Au2ZnSiS4 (Pc)

Au2ZnSiS4 was derived from Ag2ZnSiS4 (Pc) by replacing Ag by Au.

Structure relaxed by r2SCAN in the program VASP. Also run on that structure: the hybrid HSE06 (VASP). Relaxed separately: PBEsol (GPAW) and the machine-learned potential PET-MAD-S 1.6.

Computing times, on virtual CPUs of a shared Intel Xeon server
Method | k-points | One run
r2SCAN (VASP) | 6×4×4 | not given
r2SCAN (GPAW) | 6×4×4 | 24 min on 8 CPUs
PBEsol (GPAW) | 6×4×4 | 10 min on 8 CPUs
SCAN (VASP) | 6×4×4 | not given
r2SCANh (VASP) | 3×2×2 | not given
HSE06 (VASP) | 3×2×2 | not given
PET-MAD-S 1.6 | n/a | under 1 s on 1 CPU
One run is the wall time to compute the 16-atom cell from scratch, at fixed geometry with those k-points, plus any analysis of its bands, orbitals and charges, which differs between methods.

An atom moved by 1.2 Å as the cell relaxed, so its bonds may not be those that it was built with. The formation energy's elemental references include the S8 molecule.

The crystal is monoclinic, Pc (No. 7), with a = 6.340 Å, b = 6.527 Å, c = 10.597 Å, β = 125.9°. Its sites are Si 2a (0.457, 0.202, 0.9672); S 2a (0.781, 0.746, 0.4547), 2a (0.123, 0.674, 0.2552), 2a (0.369, 0.110, 0.4915), 2a (0.585, 0.364, 0.1740); Zn 2a (0.711, 0.719, 0.2138); Au 2a (0.999, 0.039, 0.5961), 2a (0.445, 0.238, 0.3154). Zn has 4 S at 2.33 to 2.41 Å; Si has 4 S at 2.12 to 2.17 Å.

At 0 K, PET-MAD-S 1.6 finds no imaginary vibration in a supercell of 64 atoms.

Property | r2SCAN | HSE06 | PBEsol | PET-MAD-S 1.6
Band gap (eV) | 2.18 | 2.79 | 1.66 | n/a
Formation energy (eV/atom) | −0.505 | n/a | −0.397 | −0.522
Volume per atom (Å³) | 22.21 | n/a | 21.40 | 22.25
Bulk modulus (GPa) | n/a | n/a | n/a | 34
Harmonic-mean electron mass (m_e) | 0.731 | n/a | 0.698 | n/a
Harmonic-mean hole mass (m_e) | 0.84 | n/a | 0.77 | n/a

In r2SCAN the gap is indirect; the valence edge is mainly Au d and S p.